Relaxed structures from a DFT study of Er on Si's site in Si3N4 (P63/m)

They can include metastable forms and reference structures, such as a clean host or a free molecule. Learned potentials proposed many of the starting structures, and made any amorphous part.

A periodic cell (ErN48Si35, charge -1), relaxed in r2SCAN:
84
Lattice="3.8028 -6.5866 5.8122 -7.6055 0 5.8122 -3.8028 -6.5866 -5.8122" pbc="T T T"
N -2.787 -8.747 -2.176
N -2.402 -4.579 -2.183
N -6.301 -6.463 -2.112
Si -4.035 -3.962 -2.077
N -1.229 -11.064 -1.082
Si -3.567 -9.298 -0.726
N -5.149 -8.567 -0.708
N -8.983 -6.816 -0.748
N -1.482 -6.744 -0.741
Si -6.201 -5.453 -0.706
Si -1.581 -5.025 -0.729
N -1.374 -1.95 -0.744
N -4.777 -4.473 -0.614
Er -0.374 -10.492 0.732
N -7.588 -8.777 0.706
N -2.704 -8.831 0.73
N 0.055 -8.444 0.744
Si -5.998 -8.11 0.735
Si -8.967 -7.726 0.726
Si -1.388 -7.639 0.734
N -2.379 -4.562 0.745
N -3.787 -2.19 0.732
Si -2.196 -1.499 0.722
N -6.195 -6.394 0.753
Si -3.979 -3.912 0.774
Si -5.439 -11.67 2.169
N -3.865 -10.999 2.16
Si -3.577 -9.297 2.186
N -5.158 -8.559 2.181
N -8.972 -6.812 2.204
N -1.502 -6.749 2.21
Si -6.197 -5.442 2.193
Si 1.409 -5.407 2.164
Si -9.136 -5.082 2.187
Si -1.572 -5.033 2.198
N -7.549 -4.388 2.229
N -4.792 -4.433 2.194
N 0.021 -4.372 2.191
Si -7.378 -2.677 2.182
Si 0.225 -2.655 2.18
N -1.364 -1.956 2.181
Si -2.519 -12.074 2.265
N -1.225 -11.083 2.539
Si -7.833 -10.512 3.543
N -6.236 -11.217 3.629
N -7.594 -8.793 3.648
N -2.792 -8.757 3.631
N -0.025 -8.828 3.644
Si -5.998 -8.114 3.644
Si 1.563 -8.148 3.597
Si -1.387 -7.751 3.624
N 1.28 -6.451 3.55
N -6.18 -6.386 3.644
N -2.418 -4.59 3.642
Si -4.001 -3.912 3.619
N -6.572 -2.168 3.631
N -3.792 -2.219 3.604
Si -5.16 -1.167 3.624
Si -8.979 -7.744 3.652
Si -2.205 -1.557 3.653
N -3.75 -10.979 5.037
Si 1.291 -5.486 4.994
N -4.82 -4.366 5.041
Si -5.339 -11.676 5.073
Si -3.58 -9.268 5.081
N -5.147 -8.542 5.089
N -1.415 -6.806 5.084
Si -6.199 -5.397 5.07
Si -1.621 -5.084 5.088
N -7.588 -4.369 5.094
N -0.053 -4.412 5.091
Si -7.387 -2.649 5.082
N -6.032 -11.285 6.537
N -2.767 -8.78 6.537
Si -5.959 -8.007 6.533
Si -1.376 -7.755 6.533
N 1.419 -6.354 6.535
N -6.056 -6.288 6.514
N -2.463 -4.647 6.523
Si -4.014 -3.898 6.485
N -6.582 -2.146 6.537
N -4.814 -4.376 7.903
N -5.146 -8.544 7.981
N -1.407 -6.804 7.981

A periodic cell (ErN48Si35, charge +1, atomic moments summing to 1.4 μB), relaxed in r2SCAN:
84
Lattice="3.8028 -6.5866 5.8122 -7.6055 0 5.8122 -3.8028 -6.5866 -5.8122" pbc="T T T"
N -2.804 -8.74 -2.177
N -2.349 -4.534 -2.193
N -6.344 -6.406 -2.137
N -1.029 -11.243 -0.827
Si -3.618 -9.251 -0.731
N -5.192 -8.534 -0.727
N -9.071 -6.741 -0.71
N -1.464 -6.74 -0.734
Si -6.183 -5.424 -0.729
Si -1.578 -5.005 -0.735
N -4.757 -4.449 -0.739
N -1.366 -1.879 -0.733
Er -0.074 -12.543 0.705
N -2.816 -8.744 0.72
N 0.03 -8.514 0.702
Si -6.008 -8.084 0.734
Si -8.934 -7.709 0.733
Si -1.512 -7.656 0.719
N -6.201 -6.367 0.733
N -2.392 -4.545 0.723
Si -4.005 -3.921 0.706
N -3.838 -2.198 0.689
Si -2.282 -1.532 0.715
N -7.601 -8.768 0.754
Si -2.503 -12.006 2.236
Si -5.417 -11.626 2.18
N -3.837 -10.946 2.162
Si -3.61 -9.247 2.182
N -5.196 -8.54 2.19
N -9.061 -6.752 2.188
N -1.459 -6.748 2.171
Si -6.176 -5.424 2.182
Si 1.383 -5.4 2.182
Si -9.095 -4.967 2.168
Si -1.59 -5.019 2.177
N -7.508 -4.351 2.222
N -4.778 -4.42 2.169
N 0.004 -4.353 2.161
Si -7.345 -2.646 2.184
Si 0.202 -2.647 2.183
N -1.368 -1.878 2.164
N -1.001 -11.272 2.268
N -0.021 -8.818 3.505
N -6.188 -11.147 3.644
Si -0.2 -10.575 3.554
N -2.775 -8.737 3.608
Si -6.02 -8.098 3.648
Si 1.563 -8.104 3.591
Si -9.016 -7.718 3.647
Si -1.378 -7.729 3.606
N -6.203 -6.372 3.636
N 1.252 -6.411 3.574
N -2.425 -4.578 3.627
Si -4.013 -3.895 3.625
N -3.82 -2.185 3.624
N -6.578 -2.129 3.644
Si -2.242 -1.501 3.646
Si -5.179 -1.111 3.634
Si -7.824 -10.55 3.704
N -7.632 -8.78 3.754
Si 1.288 -5.422 5.017
Si -5.298 -11.548 5.096
N -3.71 -10.933 5.055
Si -3.543 -9.234 5.07
N -5.13 -8.532 5.069
N -1.406 -6.781 5.065
Si -6.212 -5.399 5.069
Si -1.621 -5.056 5.08
N -7.585 -4.353 5.107
N -4.821 -4.377 5.08
N -0.049 -4.365 5.075
Si -7.393 -2.642 5.075
N -6.045 -11.115 6.542
N -2.777 -8.726 6.534
Si -5.875 -8.061 6.53
Si -1.392 -7.709 6.529
N 1.353 -6.376 6.53
N -6.145 -6.348 6.526
N -2.446 -4.612 6.532
Si -4.016 -3.906 6.546
N -6.629 -2.047 6.54
N -5.128 -8.524 7.996
N -1.412 -6.765 7.985
N -4.815 -4.386 7.995

A periodic cell (ErN48Si35, charge +3), relaxed in r2SCAN:
84
Lattice="3.8028 -6.5866 5.8122 -7.6055 0 5.8122 -3.8028 -6.5866 -5.8122" pbc="T T T"
N -2.827 -8.763 -2.174
Si -1.423 -7.771 -2.153
N -6.246 -6.433 -2.191
N -2.412 -4.563 -2.188
N -1.098 -11.04 -0.821
Si -3.7 -9.284 -0.777
Si -6.186 -5.48 -0.761
Si -1.558 -5.016 -0.791
N -5.25 -8.584 -0.74
N -1.522 -6.76 -0.748
N -9.058 -6.738 -0.695
N -4.792 -4.452 -0.734
N -1.397 -2.026 -0.737
Er -0.796 -9.596 0.706
N -2.938 -8.592 0.716
Si -6.066 -8.131 0.717
Si -9.014 -7.737 0.73
Si -2.32 -6.946 0.734
N -6.183 -6.405 0.712
N -2.514 -4.937 0.741
Si -4.062 -3.959 0.727
N -3.771 -2.266 0.695
Si -2.207 -1.532 0.719
N -7.653 -8.793 0.758
N -3.829 -10.985 2.131
Si -2.441 -12.051 2.177
N -1.107 -11.031 2.247
Si -3.681 -9.284 2.208
N -5.245 -8.574 2.184
N -9.035 -6.812 2.201
N -1.504 -6.753 2.203
Si -6.216 -5.481 2.169
Si 1.382 -5.457 2.188
N -7.585 -4.419 2.2
N -4.833 -4.444 2.189
N 0.015 -4.397 2.163
Si -7.24 -2.741 2.203
Si 0.2 -2.67 2.171
N -1.412 -2.044 2.169
Si -9.158 -5.111 2.255
Si -1.556 -5.013 2.282
N -0.001 -8.797 3.468
N -6.214 -11.172 3.604
Si -7.842 -10.568 3.637
Si -0.242 -10.539 3.586
N -2.737 -8.794 3.566
Si -6.025 -8.109 3.641
Si 1.585 -8.125 3.635
Si -1.376 -7.751 3.61
N -6.258 -6.401 3.631
N 1.354 -6.428 3.609
Si -4.046 -3.915 3.647
N -3.845 -2.207 3.637
Si -2.257 -1.553 3.612
Si -5.181 -1.125 3.65
N -2.444 -4.585 3.666
N -6.549 -2.191 3.664
N -7.625 -8.808 3.857
Si -5.308 -11.604 4.99
N -3.728 -10.983 5.034
Si -3.461 -9.294 5.036
N -4.984 -8.462 4.983
N -1.402 -6.823 5.072
Si -6.234 -5.453 5.072
Si 1.364 -5.468 5.073
Si -1.616 -5.092 5.106
N -7.597 -4.391 5.117
N -4.845 -4.443 5.086
N -0.024 -4.407 5.098
Si -7.39 -2.666 5.095
N -2.714 -8.816 6.53
Si -5.573 -8.024 6.483
Si -1.327 -7.761 6.535
N -6.22 -6.463 6.529
N 1.361 -6.419 6.528
N -2.464 -4.638 6.528
Si -4.038 -3.929 6.53
N -6.611 -2.159 6.543
N -5.991 -10.942 6.551
N -6.305 -9.721 6.974
N -4.994 -8.493 8.027
N -1.413 -6.806 7.984
Si -1.612 -5.082 7.956
N -4.829 -4.441 7.969

A periodic cell (ErN48Si35, charge +3, atomic moments summing to 1.5 μB), relaxed in r2SCAN:
84
Lattice="3.8028 -6.5866 5.8122 -7.6055 0 5.8122 -3.8028 -6.5866 -5.8122" pbc="T T T"
N -2.833 -8.756 -2.169
Si -1.429 -7.76 -2.157
N -6.255 -6.432 -2.182
N -2.4 -4.544 -2.201
N -1.122 -11.034 -0.822
Si -3.711 -9.275 -0.773
N -1.538 -6.75 -0.755
Si -1.557 -5.008 -0.792
N -5.259 -8.578 -0.733
N -9.039 -6.777 -0.703
Si -6.2 -5.482 -0.749
N -4.802 -4.452 -0.731
N -1.386 -2.015 -0.733
Er -0.856 -9.607 0.716
N -2.965 -8.571 0.721
Si -6.072 -8.13 0.727
Si -9.011 -7.746 0.737
Si -2.334 -6.933 0.73
N -6.192 -6.403 0.724
N -2.517 -4.935 0.739
Si -4.063 -3.96 0.731
N -3.766 -2.27 0.684
Si -2.203 -1.53 0.719
N -7.653 -8.802 0.769
N -3.832 -10.984 2.141
Si -2.446 -12.058 2.184
Si -3.693 -9.28 2.217
N -5.255 -8.572 2.2
N -9.037 -6.792 2.193
N -1.514 -6.755 2.199
Si -6.214 -5.471 2.179
Si 1.371 -5.459 2.198
Si -9.124 -5.083 2.25
N -4.819 -4.456 2.193
N -7.567 -4.397 2.209
N 0.008 -4.393 2.168
Si -7.248 -2.708 2.225
Si 0.198 -2.669 2.176
N -1.41 -2.036 2.173
N -1.103 -11.045 2.257
Si -1.559 -5.016 2.284
N 0.023 -8.808 3.411
N -6.225 -11.188 3.612
Si -7.854 -10.566 3.645
Si -0.24 -10.544 3.594
N -2.724 -8.807 3.57
Si 1.618 -8.103 3.627
Si -1.36 -7.755 3.6
N -6.268 -6.395 3.639
N 1.307 -6.417 3.625
N -3.83 -2.222 3.631
Si -2.256 -1.553 3.615
Si -5.169 -1.154 3.646
Si -6.033 -8.099 3.656
N -2.443 -4.594 3.671
Si -4.044 -3.926 3.654
N -6.51 -2.23 3.688
N -7.631 -8.803 3.851
Si -5.323 -11.665 4.979
N -3.758 -10.989 5.042
Si -3.452 -9.302 5.043
N -4.95 -8.409 4.994
N -1.393 -6.832 5.069
Si -6.237 -5.459 5.088
Si 1.343 -5.464 5.078
Si -1.619 -5.098 5.11
N -4.841 -4.456 5.095
N -7.598 -4.393 5.13
N -0.037 -4.396 5.113
Si -7.381 -2.669 5.104
N -6.017 -11.008 6.525
N -2.705 -8.828 6.535
Si -5.499 -8.007 6.544
Si -1.324 -7.768 6.533
N -6.229 -6.473 6.542
N 1.352 -6.417 6.534
N -2.468 -4.652 6.535
Si -4.041 -3.94 6.539
N -6.285 -9.703 6.559
N -6.607 -2.163 6.555
N -1.409 -6.817 7.988
Si -1.616 -5.092 7.962
N -4.835 -4.445 7.978
N -4.923 -8.385 8.085

A periodic cell (ErN48Si35, charge +2, atomic moments summing to 2.1 μB), relaxed in r2SCAN:
84
Lattice="3.8028 -6.5866 5.8122 -7.6055 0 5.8122 -3.8028 -6.5866 -5.8122" pbc="T T T"
N -2.8 -8.747 -2.175
Si -1.415 -7.715 -2.163
N -6.293 -6.389 -2.157
N -2.359 -4.539 -2.193
N -1.017 -11.269 -0.813
Si -3.618 -9.243 -0.728
N -5.187 -8.524 -0.727
N -9.068 -6.742 -0.711
N -1.47 -6.739 -0.733
Si -6.182 -5.41 -0.721
Si -1.58 -5.007 -0.731
N -4.759 -4.439 -0.74
N -1.359 -1.873 -0.732
Er -0.05 -12.655 0.7
N -2.81 -8.747 0.724
N 0.03 -8.515 0.702
Si -6.005 -8.077 0.735
Si -8.922 -7.714 0.733
Si -1.51 -7.651 0.72
N -6.205 -6.361 0.729
N -2.393 -4.539 0.724
Si -4.006 -3.919 0.714
N -3.841 -2.197 0.683
Si -2.283 -1.549 0.713
N -7.593 -8.769 0.759
Si -2.544 -12.013 2.211
Si -5.429 -11.628 2.177
N -3.847 -10.938 2.157
Si -3.617 -9.233 2.182
N -5.199 -8.534 2.192
N -9.074 -6.755 2.185
N -1.457 -6.744 2.173
Si -6.182 -5.42 2.184
Si 1.386 -5.393 2.176
Si -9.103 -4.97 2.163
Si -1.592 -5.015 2.178
N -7.519 -4.352 2.215
N -4.784 -4.413 2.173
N 0.005 -4.355 2.164
Si 0.211 -2.653 2.182
Si -7.345 -2.648 2.18
N -1.355 -1.87 2.159
N -1.003 -11.293 2.273
N -0.018 -8.807 3.495
N -6.199 -11.155 3.645
Si -0.188 -10.549 3.578
N -2.771 -8.744 3.608
Si 1.577 -8.106 3.588
Si -1.385 -7.722 3.606
N -6.209 -6.37 3.636
N 1.287 -6.401 3.586
N -2.424 -4.568 3.627
Si -4.014 -3.886 3.627
N -3.813 -2.171 3.623
N -6.578 -2.13 3.64
Si -2.228 -1.509 3.641
Si -5.183 -1.113 3.631
Si -7.818 -10.532 3.695
Si -6.019 -8.091 3.652
N -7.634 -8.777 3.765
Si 1.265 -5.431 5.031
Si -5.308 -11.549 5.101
N -3.719 -10.936 5.053
Si -3.547 -9.234 5.07
N -5.134 -8.536 5.069
N -1.396 -6.777 5.063
Si -6.213 -5.397 5.068
Si -1.627 -5.053 5.08
N -7.589 -4.354 5.106
N -4.826 -4.367 5.08
N -0.048 -4.359 5.083
Si -7.387 -2.649 5.072
N -6.085 -11.145 6.542
N -2.778 -8.725 6.531
Si -5.876 -8.057 6.528
Si -1.396 -7.708 6.526
N 1.357 -6.385 6.529
N -6.141 -6.344 6.528
N -2.452 -4.616 6.531
Si -4.017 -3.905 6.545
N -6.626 -2.042 6.537
N -5.129 -8.527 7.992
N -1.398 -6.762 7.984
N -4.816 -4.379 8.002

A periodic cell (ErN96Si71, charge -1), relaxed in r2SCAN:
168
Lattice="0 13.1731 0 11.4083 6.5866 0 -3.8028 6.5866 -11.6244" pbc="T T T"
N -2.255 8.472 -10.902
N 1.021 10.981 -10.902
N 3.805 10.996 -10.896
Si 5.396 11.69 -10.9
Si -2.162 11.771 -10.905
Si 2.409 12.011 -10.904
N 5.211 13.42 -10.903
N -2.25 13.497 -10.911
N 1.312 15.116 -10.909
Si -0.236 15.877 -10.916
Er 7.214 15.872 -10.901
N 4.891 17.518 -10.899
N -2.793 17.622 -10.901
N 0.006 17.582 -10.905
N 7.657 17.914 -10.893
Si 1.598 18.248 -10.896
Si -1.373 18.629 -10.902
Si 6.209 18.709 -10.896
N 1.411 19.97 -10.89
N 5.197 21.779 -10.891
Si 3.604 22.45 -10.885
N -1.356 11.235 -9.455
N 2.369 12.958 -9.453
Si -2.407 14.376 -9.453
Si 2.155 14.679 -9.462
N 3.726 15.355 -9.458
N 2.443 17.797 -9.452
N -1.376 6.365 -9.421
Si -1.555 8.091 -9.437
N 0.033 8.787 -9.396
Si 0.208 10.499 -9.444
N 6.223 11.229 -9.438
Si 5.08 14.286 -9.359
N -1.032 15.419 -9.447
Si 4.021 17.055 -9.442
N 6.102 19.603 -9.416
Si 1.394 20.916 -9.436
Si 6.009 21.32 -9.429
N 2.804 21.92 -9.443
N 7.604 21.984 -9.443
Si 7.812 23.703 -9.445
N 6.372 15.283 -9.086
Si -1.372 5.429 -7.979
N -2.428 8.557 -7.978
Si 3.583 9.245 -7.984
N 3.776 10.95 -7.995
N 1.015 10.997 -7.99
N 8.621 11.01 -7.984
Si -2.23 11.65 -8.017
Si 5.363 11.619 -7.973
Si 2.415 12.012 -7.995
N -2.411 13.384 -8.025
N 1.354 15.132 -8.001
Si -0.209 15.868 -8.009
N 7.585 17.55 -7.981
N 0.017 17.573 -7.98
N 4.797 17.594 -7.987
Si 1.608 18.243 -7.992
Si 6.203 18.605 -7.995
N 1.424 19.963 -7.986
N 5.184 21.766 -7.972
N 5.077 13.306 -7.924
Si 7.362 15.815 -7.88
N -1.388 11.201 -6.558
Si 2.215 14.687 -6.559
N -1.029 15.348 -6.585
Si 8.981 20.909 -6.567
N -1.406 6.38 -6.526
Si 1.372 7.735 -6.534
Si -1.597 8.105 -6.53
N 2.779 8.745 -6.536
N -0.004 8.779 -6.525
Si 0.198 10.497 -6.547
Si 7.812 10.498 -6.537
N 6.222 11.19 -6.528
N 2.374 12.962 -6.547
Si 5.176 14.309 -6.512
N 3.804 15.364 -6.549
Si 4.01 17.079 -6.537
N 2.426 17.783 -6.534
N 6.185 19.551 -6.537
Si 6.014 21.278 -6.533
N 7.604 21.954 -6.542
N 6.592 15.306 -6.421
Si -0.205 15.837 -5.152
N -0.005 4.383 -5.097
Si 1.586 5.059 -5.084
Si -1.384 5.428 -5.079
N 1.403 6.784 -5.082
N 5.174 8.554 -5.084
Si 3.588 9.254 -5.093
N 1.008 10.997 -5.095
N 3.791 10.969 -5.098
N 8.617 11.001 -5.087
Si 5.383 11.645 -5.077
Si 2.412 12.015 -5.099
N 5.19 13.362 -5.056
N 1.385 15.148 -5.115
N 8.991 15.146 -5.066
N 4.812 17.581 -5.085
N 7.596 17.552 -5.068
Si 9.186 18.232 -5.103
Si 6.215 18.597 -5.087
N 8.994 19.951 -5.127
Si 7.4 15.832 -5.02
N -1.017 15.31 -3.753
N 2.391 12.966 -3.652
Si 2.206 14.693 -3.65
N 10.027 17.779 -3.651
Si 8.977 20.898 -3.67
N 2.417 4.616 -3.628
N 6.176 6.375 -3.639
Si 1.379 7.737 -3.633
Si 6.01 8.098 -3.635
N 0.004 8.781 -3.628
N 2.775 8.764 -3.646
N 7.601 8.778 -3.641
Si 0.206 10.498 -3.641
Si 7.811 10.494 -3.635
N 6.225 11.191 -3.631
N 9.995 12.966 -3.627
Si 5.176 14.319 -3.616
Si 9.824 14.692 -3.623
N 6.585 15.326 -3.588
N 3.8 15.365 -3.647
Si 4.003 17.083 -3.633
Si -0.243 2.642 -2.294
N 8.879 19.895 -2.258
N -0.019 4.377 -2.188
Si 1.576 5.064 -2.169
Si 6.218 5.425 -2.188
N 1.4 6.799 -2.174
N 5.152 8.542 -2.195
Si 3.59 9.282 -2.207
N 1.016 11.01 -2.194
N 3.817 10.986 -2.209
N 8.6 11.007 -2.186
Si 5.408 11.655 -2.174
Si 2.429 12.017 -2.199
Si 10.008 12.017 -2.171
N 5.224 13.374 -2.165
N 1.375 15.144 -2.201
N 8.991 15.182 -2.184
Si 7.389 15.831 -2.154
N 7.581 17.537 -2.171
N 4.817 17.585 -2.19
Si 9.167 18.207 -2.205
N 10.175 8.696 -1.089
Si 8.882 7.7 -0.822
N 2.771 8.833 -0.762
N 2.427 12.952 -0.757
N 9.908 13.016 -0.75
N 3.837 15.374 -0.776
Si 4.012 3.912 -0.736
N 2.446 4.648 -0.73
N 6.172 6.372 -0.732
Si 1.397 7.79 -0.744
Si 5.955 8.092 -0.731
N 0 8.811 -0.731
N 7.526 8.768 -0.729
Si 0.207 10.53 -0.734
Si 7.822 10.468 -0.731
N 6.245 11.209 -0.716
Si 5.197 14.33 -0.718
Si 2.248 14.679 -0.742
Si 9.813 14.733 -0.73
N 6.608 15.333 -0.7
N 10.026 17.817 -0.739

A periodic cell (ErN96Si71, charge +1, atomic moments summing to 1.4 μB), relaxed in r2SCAN:
168
Lattice="0 13.1731 0 11.4083 6.5866 0 -3.8028 6.5866 -11.6244" pbc="T T T"
N -2.252 8.627 -10.894
N 1.029 11.002 -10.898
N 3.77 10.956 -10.899
Si 5.327 11.624 -10.898
Si -2.08 11.669 -10.899
Si 2.41 12.027 -10.899
N -2.342 13.388 -10.899
N 5.153 13.365 -10.898
Er 7.516 13.79 -10.897
N 1.339 15.12 -10.899
Si -0.223 15.844 -10.896
N 0.004 17.56 -10.894
N 4.793 17.57 -10.897
N -2.824 17.678 -10.896
N 7.641 17.79 -10.912
Si 1.598 18.238 -10.895
Si -1.333 18.615 -10.894
Si 6.108 18.646 -10.898
N 1.402 19.958 -10.895
N 5.203 21.767 -10.897
Si 3.598 22.412 -10.898
N 6.245 11.275 -9.453
N 7.607 21.962 -9.458
N -1.471 6.409 -9.448
Si -1.502 8.187 -9.449
N 0.089 8.798 -9.405
Si 0.26 10.505 -9.43
N -1.325 11.212 -9.435
N 2.387 12.964 -9.443
Si -2.418 14.335 -9.434
Si 5.094 14.321 -9.381
Si 2.171 14.683 -9.441
N 6.589 15.082 -9.354
N -1.036 15.372 -9.44
N 3.749 15.373 -9.447
Si 3.99 17.073 -9.438
N 2.415 17.79 -9.439
N 6.147 19.565 -9.445
Si 1.423 20.9 -9.436
Si 6.013 21.294 -9.44
N 2.827 21.896 -9.445
Si 7.81 23.676 -9.434
Si 7.394 15.765 -8.056
N 7.59 17.531 -8.115
Si -1.398 5.445 -7.982
N -2.374 8.589 -7.995
Si 3.597 9.244 -7.986
N 1.035 11.006 -7.975
N 3.796 10.952 -8.002
N 8.611 11.006 -7.988
Si -2.215 11.638 -8.008
Si 5.368 11.651 -7.969
Si 2.435 12.022 -7.979
N -2.411 13.368 -8
N 1.354 15.14 -7.986
Si -0.221 15.858 -7.979
N -0.017 17.577 -7.99
N 4.808 17.572 -7.996
Si 1.583 18.237 -7.982
Si 6.206 18.586 -8.004
N 1.41 19.957 -7.986
N 5.194 21.742 -7.989
N 5.069 13.337 -7.944
N -1.385 11.196 -6.552
N 6.2 19.539 -6.557
N -1.414 6.382 -6.529
Si 1.383 7.737 -6.533
Si -1.583 8.113 -6.535
N 2.791 8.746 -6.539
N 0.01 8.782 -6.525
Si 0.21 10.498 -6.537
Si 7.807 10.495 -6.531
N 6.225 11.2 -6.535
N 2.382 12.968 -6.53
Si 5.179 14.326 -6.528
Si 2.207 14.692 -6.534
N 6.605 15.324 -6.544
N -1.026 15.353 -6.534
N 3.798 15.37 -6.538
Si 4.002 17.08 -6.536
N 2.415 17.781 -6.533
Si 8.987 20.91 -6.542
Si 6.019 21.268 -6.538
N 7.606 21.951 -6.547
N -0.007 4.385 -5.05
Si 1.586 5.061 -5.077
Si -1.389 5.426 -5.077
N 1.407 6.785 -5.082
N 5.174 8.547 -5.093
Si 3.591 9.256 -5.088
N 1.01 11 -5.082
N 3.794 10.974 -5.085
N 8.615 10.999 -5.082
Si 5.385 11.654 -5.081
Si 2.413 12.02 -5.081
N 5.209 13.375 -5.075
N 1.378 15.148 -5.084
N 8.99 15.138 -5.079
Si -0.212 15.834 -5.069
Si 7.4 15.831 -5.099
N 4.811 17.589 -5.091
N 7.601 17.555 -5.117
Si 9.192 18.239 -5.098
Si 6.218 18.597 -5.096
N 9.012 19.961 -5.099
N 2.418 4.611 -3.621
N 6.19 6.377 -3.648
Si 1.381 7.734 -3.634
Si 6.008 8.1 -3.639
N 0.003 8.776 -3.623
N 2.777 8.762 -3.634
N 7.598 8.782 -3.642
Si 0.203 10.494 -3.638
Si 7.804 10.493 -3.634
N 6.219 11.193 -3.63
N 2.384 12.974 -3.63
N 10.001 12.953 -3.616
Si 5.188 14.328 -3.632
Si 2.217 14.704 -3.631
Si 9.824 14.684 -3.633
N -1.006 15.327 -3.623
N 6.598 15.335 -3.636
N 3.812 15.371 -3.64
Si 4.013 17.085 -3.636
N 10.028 17.786 -3.64
Si 8.98 20.911 -3.645
Si 1.591 5.051 -2.164
Si 6.239 5.434 -2.195
N 1.394 6.781 -2.174
N 5.154 8.549 -2.189
Si 3.58 9.273 -2.188
N 1.005 11.005 -2.179
N 3.785 10.991 -2.169
N 8.612 10.982 -2.174
Si 5.385 11.652 -2.183
Si 2.403 12.034 -2.181
Si 10.007 12.001 -2.168
N 5.215 13.372 -2.179
N 1.427 15.178 -2.169
N 8.999 15.157 -2.182
Si 7.402 15.83 -2.188
N 7.6 17.539 -2.176
N 4.839 17.594 -2.198
Si 9.172 18.237 -2.205
N 8.872 19.924 -2.229
Si -0.213 2.592 -2.112
N -0.016 4.359 -2.055
Si 8.896 7.734 -0.79
N 10.389 8.497 -0.814
N 3.893 15.385 -0.761
Si 4.065 3.918 -0.742
N 2.48 4.627 -0.738
N 6.191 6.377 -0.732
Si 1.385 7.748 -0.739
Si 5.972 8.096 -0.733
N 0.002 8.789 -0.712
N 2.766 8.785 -0.728
N 7.55 8.786 -0.728
Si 0.205 10.503 -0.735
Si 7.792 10.486 -0.732
N 6.217 11.203 -0.726
N 2.33 12.996 -0.714
N 9.947 12.979 -0.727
Si 5.227 14.314 -0.731
Si 9.815 14.709 -0.73
Si 2.301 14.775 -0.716
N 6.631 15.311 -0.726
N 10.047 17.862 -0.719
